Computed properties of SnSiS2Se2 (P2/m)

SnSiS2Se2 was modelled from SnGeS2Se2 (P2/m; itself made from SnSe2 by substitution) by replacing Ge by Si.

Method
We optimised the atoms and lattice with plane-wave PBE+D3(BJ) in VASP, keeping the symmetry. We then ran the hybrid HSE06@PBE (GPAW) and LDA (GPAW) on the result.

Computing times, on virtual CPUs of a shared server
Method | k-points | One run
PBE+D3(BJ) (VASP) | 6×10×6 | not given
LDA (GPAW) | 6×10×6 | 4.5 min on 2 CPUs
HSE06@PBE (GPAW) | 3×5×3 | 2.3 min on 2 CPUs
One run is the wall time to compute the 6-atom cell from scratch, at fixed geometry with those k-points, plus any analysis of its bands, orbitals and charges, which differs between methods.

The HSE06@PBE k-mesh misses a band edge, which was reached by a step of 0.59 eV along the PBE+D3(BJ) bands. The formation energy's elemental references include the S8 molecule.

Structure
{"space_group": "P2/m (No. 10)", "abc_angstrom": [5.998, 3.578, 6.178], "angles": [90, 91.8, 90], "sites": [["S", "2n", 0.2318, 0.5, 0.2043], ["Si", "1f", 0, 0.5, 0.5], ["Se", "2m", 0.2521, 0, 0.6534], ["Sn", "1a", 0, 0, 0]]}

Si has 2 S at 2.33 and 4 Se at 2.51 Å; Sn has 4 S at 2.57 and 2 Se at 2.66 Å.

Properties
Property | Method and value
Band gap (eV) | PBE+D3(BJ) gives 0.47, HSE06@PBE gives 1.19, LDA gives 0.32
Formation energy (eV/atom) | PBE+D3(BJ) gives −0.440
Volume per atom (Å³) | PBE+D3(BJ) gives 22.09
Highest TO phonon at Γ (cm⁻¹) | PBE+D3(BJ) gives 424

In PBE+D3(BJ) the gap is indirect; the valence edge is mainly Se p and S p; the conduction edge is mainly Sn s and S p.

Stability
At 0 K, PBE+D3(BJ) finds no imaginary vibration at the zone centre.